Relaxed structures: K2GeF6

In K2GeF6, a fraction x of the K atoms was replaced by Rb. Every composition used one cell of 9 atoms with 2 of these sites, and the atoms and the lattice relaxed.

K2GeF6 (P-3m1), relaxed in r2SCAN+D3(BJ) (VASP):
{"group": "P-3m1", "cell": {"a": 5.581, "c": 4.56}, "sites": [["F", "6i", 0.1558, 0.3115, 0.7773], ["Ge", "1a", 0, 0, 0], ["K", "2d", "1/3", "2/3", 0.2991]]}

RbKGeF6 (P3m1), relaxed in PBEsol (VASP):
{"group": "P3m1", "cell": {"a": 5.736, "c": 4.74}, "sites": [["F", "3d", 0.0291, 0.5145, 0.787], ["F", "3d", 0.1819, 0.3638, 0.218], ["Ge", "1b", "1/3", "2/3", 0.0016], ["K", "1c", "2/3", "1/3", 0.2851], ["Rb", "1a", 0, 0, 0.6981]]}

RbKGeF6 (P3m1), relaxed in r2SCAN+D3(BJ) (VASP):
{"group": "P3m1", "cell": {"a": 5.7, "c": 4.647}, "sites": [["F", "3d", 0.0274, 0.5137, 0.7816], ["F", "3d", 0.1813, 0.3626, 0.2198], ["Ge", "1b", "1/3", "2/3", 0.9997], ["K", "1c", "2/3", "1/3", 0.2977], ["Rb", "1a", 0, 0, 0.6987]]}

Rb2GeF6 (P-3m1), relaxed in PBEsol (VASP):
{"group": "P-3m1", "cell": {"a": 5.824, "c": 4.798}, "sites": [["F", "6i", 0.1495, 0.2989, 0.7866], ["Ge", "1a", 0, 0, 0], ["Rb", "2d", "1/3", "2/3", 0.2985]]}

Rb2GeF6 (P-3m1), relaxed in r2SCAN+D3(BJ) (VASP):
{"group": "P-3m1", "cell": {"a": 5.802, "c": 4.716}, "sites": [["F", "6i", 0.1498, 0.2996, 0.7836], ["Ge", "1a", 0, 0, 0], ["Rb", "2d", "1/3", "2/3", 0.3014]]}
